Relaxed structures: In2SnTe

One point defect at a time was put into In2SnTe: In vacancy; In-on-Sn antisite; Sn-on-Te antisite. The perfect cell has 32 atoms. Its lattice was held, and the atoms relaxed.

A neutral In vacancy in In2SnTe (I-42d), 32-atom cell, relaxed in r2SCAN:
{"group": "C2", "cell": {"a": 13.213, "b": 13.213, "c": 14.938, "beta": 116.25}, "sites": [["In", "2a", 0, 0.4152, 0], ["In", "2b", 0, 0.1731, 0.5], ["In", "2b", 0, 0.68, 0.5], ["In", "4c", 0.0893, 0.9413, 0.7797], ["In", "4c", 0.1136, 0.4438, 0.7514], ["In", "4c", 0.1201, 0.687, 0.2421], ["In", "4c", 0.1312, 0.1908, 0.2488], ["In", "4c", 0.2408, 0.6961, 0.9985], ["In", "4c", 0.2469, 0.9452, 0.5067], ["Sn", "4c", 0.0352, 0.8113, 0.9152], ["Sn", "4c", 0.0642, 0.3061, 0.8716], ["Sn", "4c", 0.0663, 0.5675, 0.3734], ["Sn", "4c", 0.07, 0.0663, 0.372], ["Te", "4c", 0.1737, 0.8204, 0.6365], ["Te", "4c", 0.1844, 0.3145, 0.6215], ["Te", "4c", 0.1911, 0.0632, 0.1214], ["Te", "4c", 0.1946, 0.5484, 0.1243]]}

A neutral In vacancy in In2SnTe (I-42d), 32-atom cell, relaxed in PBEsol:
{"group": "C2", "cell": {"a": 13.141, "b": 13.141, "c": 14.828, "beta": 116.3}, "sites": [["In", "2a", 0, 0.4149, 0], ["In", "2b", 0, 0.1748, 0.5], ["In", "2b", 0, 0.6804, 0.5], ["In", "4c", 0.0915, 0.9409, 0.7776], ["In", "4c", 0.1146, 0.4432, 0.7517], ["In", "4c", 0.1195, 0.689, 0.2409], ["In", "4c", 0.1319, 0.1891, 0.2474], ["In", "4c", 0.239, 0.6949, 0.9974], ["In", "4c", 0.2472, 0.9447, 0.5079], ["Sn", "4c", 0.0358, 0.8155, 0.9155], ["Sn", "4c", 0.0648, 0.3044, 0.8717], ["Sn", "4c", 0.066, 0.5682, 0.3723], ["Sn", "4c", 0.0704, 0.0669, 0.3723], ["Te", "4c", 0.1739, 0.8202, 0.6377], ["Te", "4c", 0.1846, 0.3153, 0.6215], ["Te", "4c", 0.1883, 0.0597, 0.1182], ["Te", "4c", 0.193, 0.5487, 0.1241]]}

A neutral In vacancy in In2SnTe (I-42d), 32-atom cell, relaxed in r2SCAN+D3(BJ):
{"group": "C2", "cell": {"a": 13.142, "b": 13.142, "c": 14.852, "beta": 116.26}, "sites": [["In", "2a", 0, 0.4152, 0], ["In", "2b", 0, 0.1733, 0.5], ["In", "2b", 0, 0.6801, 0.5], ["In", "4c", 0.0892, 0.9414, 0.7798], ["In", "4c", 0.1145, 0.4439, 0.7517], ["In", "4c", 0.1201, 0.6875, 0.2422], ["In", "4c", 0.131, 0.1907, 0.2481], ["In", "4c", 0.2403, 0.6958, 0.9979], ["In", "4c", 0.2467, 0.945, 0.5073], ["Sn", "4c", 0.035, 0.8122, 0.9153], ["Sn", "4c", 0.0648, 0.3059, 0.8717], ["Sn", "4c", 0.066, 0.5675, 0.373], ["Sn", "4c", 0.0702, 0.0666, 0.3722], ["Te", "4c", 0.1734, 0.8206, 0.6375], ["Te", "4c", 0.1845, 0.3147, 0.6211], ["Te", "4c", 0.1888, 0.0617, 0.1197], ["Te", "4c", 0.1945, 0.5484, 0.1246]]}

A neutral In-on-Sn antisite in In2SnTe (I-42d), 32-atom cell, spin-polarized, relaxed in r2SCAN:
{"group": "I-4", "cell": {"a": 9.343, "c": 26.795}, "sites": [["In", "2d", 0, 0.5, 0.75], ["In", "8g", 0.0061, 0.7378, 0.6872], ["In", "8g", 0.0107, 0.74, 0.1876], ["In", "8g", 0.0116, 0.2383, 0.937], ["In", "8g", 0.0117, 0.2414, 0.4383], ["Sn", "2a", 0, 0, 0], ["Sn", "2b", 0, 0, 0.5], ["Sn", "2c", 0, 0.5, 0.25], ["Sn", "8g", 0.2487, 0.7512, 0.6255], ["Te", "4e", 0, 0, 0.2501], ["Te", "4f", 0, 0.5, 0.5014], ["Te", "8g", 0.2477, 0.2517, 0.1239]]}

A neutral In-on-Sn antisite in In2SnTe (I-42d), 32-atom cell, spin-polarized, relaxed in PBEsol:
{"group": "I-4", "cell": {"a": 9.292, "c": 26.586}, "sites": [["In", "2d", 0, 0.5, 0.75], ["In", "8g", 0.0061, 0.739, 0.6871], ["In", "8g", 0.0083, 0.7412, 0.1877], ["In", "8g", 0.0105, 0.2425, 0.4384], ["In", "8g", 0.0106, 0.2393, 0.9369], ["Sn", "2a", 0, 0, 0], ["Sn", "2b", 0, 0, 0.5], ["Sn", "2c", 0, 0.5, 0.25], ["Sn", "8g", 0.2484, 0.2498, 0.3745], ["Te", "4e", 0, 0, 0.2501], ["Te", "4f", 0, 0.5, 0.5014], ["Te", "8g", 0.2485, 0.7487, 0.376]]}

A neutral In-on-Sn antisite in In2SnTe (I-42d), 32-atom cell, spin-polarized, relaxed in r2SCAN+D3(BJ):
{"group": "I-4", "cell": {"a": 9.292, "c": 26.64}, "sites": [["In", "2d", 0, 0.5, 0.75], ["In", "8g", 0.0058, 0.7378, 0.6872], ["In", "8g", 0.0108, 0.7403, 0.1876], ["In", "8g", 0.0114, 0.2384, 0.9369], ["In", "8g", 0.0114, 0.2416, 0.4383], ["Sn", "2a", 0, 0, 0], ["Sn", "2b", 0, 0, 0.5], ["Sn", "2c", 0, 0.5, 0.25], ["Sn", "8g", 0.2484, 0.7513, 0.6255], ["Te", "4e", 0, 0, 0.2502], ["Te", "4f", 0, 0.5, 0.5014], ["Te", "8g", 0.2475, 0.2518, 0.124]]}

A neutral Sn-on-Te antisite in In2SnTe (I-42d), 32-atom cell, relaxed in r2SCAN:
{"group": "I-4", "cell": {"a": 9.343, "c": 26.795}, "sites": [["In", "8g", 0.0084, 0.2377, 0.1885], ["In", "8g", 0.0095, 0.2534, 0.686], ["In", "8g", 0.0101, 0.7353, 0.4397], ["In", "8g", 0.0129, 0.7432, 0.9357], ["Sn", "2d", 0, 0.5, 0.75], ["Sn", "4e", 0, 0, 0.2527], ["Sn", "4f", 0, 0.5, 0.5037], ["Sn", "8g", 0.2434, 0.7476, 0.3744], ["Te", "2a", 0, 0, 0], ["Te", "2b", 0, 0, 0.5], ["Te", "2c", 0, 0.5, 0.25], ["Te", "8g", 0.2476, 0.2512, 0.3754]]}

A neutral Sn-on-Te antisite in In2SnTe (I-42d), 32-atom cell, relaxed in PBEsol:
{"group": "I-4", "cell": {"a": 9.292, "c": 26.586}, "sites": [["In", "8g", 0.0067, 0.2385, 0.1887], ["In", "8g", 0.0082, 0.7362, 0.4398], ["In", "8g", 0.0094, 0.2539, 0.6858], ["In", "8g", 0.0117, 0.7446, 0.9355], ["Sn", "2d", 0, 0.5, 0.75], ["Sn", "4e", 0, 0, 0.2531], ["Sn", "4f", 0, 0.5, 0.5041], ["Sn", "8g", 0.2427, 0.7466, 0.3745], ["Te", "2a", 0, 0, 0], ["Te", "2b", 0, 0, 0.5], ["Te", "2c", 0, 0.5, 0.25], ["Te", "8g", 0.2476, 0.2505, 0.3752]]}

A neutral Sn-on-Te antisite in In2SnTe (I-42d), 32-atom cell, relaxed in r2SCAN+D3(BJ):
{"group": "I-4", "cell": {"a": 9.292, "c": 26.64}, "sites": [["In", "8g", 0.0081, 0.2378, 0.1885], ["In", "8g", 0.0095, 0.2534, 0.6861], ["In", "8g", 0.01, 0.7351, 0.4398], ["In", "8g", 0.0128, 0.7436, 0.9355], ["Sn", "2d", 0, 0.5, 0.75], ["Sn", "4e", 0, 0, 0.2528], ["Sn", "4f", 0, 0.5, 0.5041], ["Sn", "8g", 0.243, 0.7474, 0.3744], ["Te", "2a", 0, 0, 0], ["Te", "2b", 0, 0, 0.5], ["Te", "2c", 0, 0.5, 0.25], ["Te", "8g", 0.2472, 0.2512, 0.3754]]}
